Relaxed structures from a DFT study of interstitial Cl in WO3 (P21/c)

They can include metastable forms and reference structures, such as a clean host or a free molecule. Learned potentials proposed many of the starting structures, and made any amorphous part.

A periodic cell (ClO48W16, charge +1), relaxed in DD-RSH-CAM:
65
Lattice="0 -10.3897 0 10.5708 0 0.0118 5.0934 -5.1948 7.7434" pbc="T T T"
O 4.017 -6.733 0.021
O 4.086 -1.506 0.038
O 9.308 -1.503 0.047
O 9.43 -6.748 0.08
O 2.416 -10.571 1.638
W 1.245 -9.22 1.644
W 6.539 -9.239 1.639
O 2.498 -5.305 1.643
W 1.254 -4.02 1.616
O 7.711 -10.584 1.728
O 7.648 -5.327 1.662
W 6.403 -3.84 1.671
O 5.008 -10.186 1.825
O 10.303 -10.173 1.801
O 5.042 -4.991 1.766
O 10.322 -5.024 1.779
O 8.068 -7.983 1.949
O 2.786 -8.007 1.985
O 2.755 -2.737 2.014
O 5.478 -7.587 2.08
W 3.957 -6.637 2.148
W 8.958 -6.441 2.116
O 8.046 -2.795 2.067
O 10.735 -2.4 2.1
W 9.223 -11.823 2.191
W 3.852 -11.738 2.203
O 5.433 -2.342 2.181
O 10.812 -7.53 2.369
Cl 11.594 -6.728 3.542
O 11.859 -9.442 3.839
O 6.566 -9.286 3.787
O 8.915 -6.279 3.839
O 6.538 -4.15 3.805
O 11.862 -4.016 3.8
O 3.739 -11.47 3.903
O 9.135 -11.499 3.894
O 3.863 -6.333 3.852
W 11.731 -9.064 5.536
W 6.441 -9.007 5.498
W 6.456 -3.842 5.511
W 11.724 -3.798 5.518
O 4.958 -13.177 5.562
O 10.234 -13.18 5.583
O 7.639 -12.89 5.648
O 4.956 -7.985 5.56
O 10.212 -8.035 5.617
O 12.946 -12.897 5.749
O 12.963 -7.769 5.727
O 7.635 -7.685 5.684
O 10.552 -5.381 5.845
O 5.301 -10.575 5.89
O 5.277 -5.372 5.93
O 13.141 -5.163 5.93
O 10.594 -10.595 5.97
O 7.893 -10.296 5.979
O 7.867 -5.115 6.027
W 9.104 -11.615 6.058
W 14.433 -11.636 6.104
O 13.172 -10.34 6.088
W 9.12 -6.444 6.071
W 14.4 -6.436 6.073
O 11.603 -14.175 7.667
O 6.275 -14.044 7.702
O 6.316 -8.898 7.658
O 11.568 -8.817 7.709

A periodic cell (ClO48W16, atomic moments summing to 0.9 μB), relaxed in DD-RSH-CAM:
65
Lattice="0 -10.3897 0 10.5708 0 0.0118 5.0934 -5.1948 7.7434" pbc="T T T"
O 4.077 -6.713 0.031
O 9.216 -6.683 0.043
O 3.936 -1.544 0.04
O 9.254 -1.545 0.049
Cl 1.44 -6.134 0.308
W 6.538 -9.246 1.644
W 1.161 -4.025 1.576
O 5.066 -10.258 1.72
W 1.229 -9.192 1.689
O 5.062 -5.043 1.744
W 6.514 -3.987 1.661
O 7.764 -10.559 1.769
O 2.464 -10.51 1.787
O 10.35 -10.243 1.756
O 7.689 -5.352 1.778
O 10.19 -4.92 1.858
O 2.552 -5.247 1.961
O 8.006 -7.96 2.121
O 2.761 -7.932 2.138
O 5.468 -7.652 2.103
O 2.696 -2.762 2.102
O 8.032 -2.773 2.131
O 5.404 -2.435 2.101
O 10.723 -2.437 2.098
W 3.875 -11.828 2.194
W 9.213 -11.82 2.203
O 10.652 -7.634 2.172
W 3.997 -6.637 2.227
W 9.158 -6.599 2.234
O 6.475 -9.342 3.805
O 11.761 -9.311 3.834
O 6.467 -4.113 3.842
O 11.748 -4.126 3.82
O 3.861 -11.494 3.898
O 9.206 -11.494 3.906
O 3.983 -6.307 3.927
O 9.12 -6.272 3.937
W 6.476 -9.007 5.505
W 11.723 -8.957 5.536
W 6.444 -3.777 5.545
W 11.756 -3.839 5.521
O 10.244 -13.185 5.638
O 12.918 -12.858 5.613
O 7.642 -12.844 5.636
O 4.943 -7.984 5.61
O 10.206 -7.98 5.635
O 7.624 -7.639 5.569
O 12.912 -7.636 5.613
O 4.948 -13.158 5.662
O 5.26 -10.528 5.934
O 7.941 -10.254 5.909
O 13.206 -5.096 5.929
O 10.619 -10.554 5.982
O 13.167 -10.25 5.974
O 5.319 -5.363 6.023
O 10.584 -5.379 5.996
O 7.897 -5.061 5.999
W 9.184 -11.61 6.063
W 14.364 -11.582 6.072
W 9.1 -6.392 6.082
W 14.454 -6.425 6.085
O 6.394 -14.096 7.723
O 11.713 -14.107 7.687
O 11.682 -8.859 7.698
O 6.371 -8.667 7.672

A periodic cell (ClO48W16, charge -1), relaxed in DD-RSH-CAM:
65
Lattice="0 -10.3897 0 10.5708 0 0.0118 5.0934 -5.1948 7.7434" pbc="T T T"
O 3.984 -6.714 0.037
O 9.199 -6.616 0.088
O 3.91 -1.673 0.077
O 9.255 -1.595 0.072
W 1.204 -9.193 1.683
W 6.591 -9.217 1.704
O 2.469 -5.359 1.735
O 5.05 -5.051 1.693
W 1.278 -4.015 1.672
W 6.495 -3.995 1.675
O 7.805 -10.546 1.773
O 10.342 -10.254 1.762
O 10.352 -5.012 1.793
O 2.452 -10.531 1.865
O 5.152 -10.276 1.876
O 7.727 -5.313 1.906
O 5.432 -2.412 2.04
O 2.74 -7.953 2.132
O 8.049 -7.94 2.144
O 5.439 -7.63 2.114
O 10.721 -7.598 2.065
O 10.744 -2.424 2.141
W 3.906 -11.801 2.215
W 9.221 -11.838 2.229
W 3.937 -6.632 2.207
W 9.211 -6.577 2.244
O 2.755 -2.783 2.155
O 8.033 -2.774 2.17
O 6.572 -9.289 3.849
O 11.664 -9.26 3.848
O 11.862 -4.13 3.819
O 6.262 -4.017 3.781
O 3.916 -11.523 3.929
O 9.181 -11.467 3.926
O 3.903 -6.263 3.901
O 9.25 -6.319 3.946
W 6.381 -3.798 5.497
W 11.794 -3.824 5.526
O 10.323 -13.132 5.571
O 7.644 -12.914 5.58
W 6.511 -8.975 5.562
W 11.662 -8.939 5.562
O 4.998 -7.943 5.623
O 12.927 -7.647 5.614
O 7.643 -5.274 5.562
O 4.937 -13.123 5.733
O 12.96 -12.858 5.669
O 10.249 -7.89 5.737
O 7.709 -7.699 5.711
O 13.164 -10.249 5.926
O 10.717 -5.434 5.865
O 5.29 -10.518 6.003
O 10.558 -10.53 6.005
O 7.876 -10.342 5.982
O 5.222 -5.32 6.035
O 13.208 -5.081 6.016
W 9.135 -11.631 6.066
W 14.391 -11.541 6.115
W 14.402 -6.445 6.11
W 9.094 -6.202 6.189
Cl 9 -14.62 7.444
O 6.342 -14.121 7.717
O 11.734 -14.107 7.737
O 6.409 -8.872 7.71
O 11.749 -8.903 7.71

A periodic cell (ClO48W16, charge +2, atomic moments summing to 0.9 μB), relaxed in r2SCAN:
65
Lattice="0 -10.3897 0 10.5708 0 0.0118 5.0934 -5.1948 7.7434" pbc="T T T"
O 3.994 -6.781 0.042
O 4.101 -1.634 0.014
O 9.418 -6.846 0.096
O 9.32 -1.566 0.064
O 2.367 -10.69 1.51
W 1.291 -9.266 1.629
W 6.528 -9.244 1.647
O 7.522 -5.416 1.554
W 1.211 -3.992 1.633
O 7.66 -10.651 1.672
O 4.952 -10.159 1.736
O 2.374 -5.416 1.702
O 10.252 -4.992 1.719
O 4.951 -4.925 1.734
W 6.382 -3.821 1.67
O 10.283 -10.139 1.786
O 8.094 -8.044 2.05
O 2.824 -8.073 2.065
O 5.507 -7.557 2.132
W 8.889 -6.427 2.078
O 8.091 -2.87 2.099
O 2.82 -2.827 2.08
W 3.861 -11.758 2.196
W 9.204 -11.815 2.186
W 3.965 -6.629 2.16
O 10.772 -2.369 2.153
O 5.491 -2.293 2.259
O 10.827 -7.498 2.416
Cl 11.576 -6.707 3.564
O 11.925 -9.486 3.825
O 6.535 -9.384 3.776
O 8.915 -6.157 3.812
O 6.545 -4.232 3.794
O 11.841 -4.091 3.808
O 3.736 -11.378 3.896
O 9.107 -11.442 3.898
O 3.852 -6.27 3.88
O 4.909 -13.22 5.509
W 11.79 -9.108 5.546
W 6.446 -9.009 5.494
O 4.931 -8.015 5.541
O 10.254 -8.011 5.455
W 6.464 -3.854 5.508
W 11.72 -3.784 5.545
O 10.183 -13.207 5.562
O 7.588 -12.829 5.585
O 7.621 -7.632 5.581
O 12.888 -12.803 5.676
O 12.935 -7.694 5.676
O 10.626 -5.415 5.893
O 5.35 -10.615 5.955
O 10.62 -10.603 6
O 7.931 -10.236 6.032
O 5.354 -5.407 5.987
O 13.215 -5.067 6.001
W 14.46 -11.668 6.104
W 9.096 -11.616 6.063
W 9.129 -6.444 6.053
W 14.414 -6.421 6.083
O 7.943 -5.046 6.085
O 13.234 -10.279 6.156
O 11.625 -14.072 7.671
O 6.301 -13.963 7.7
O 6.357 -8.833 7.665
O 11.545 -8.727 7.695
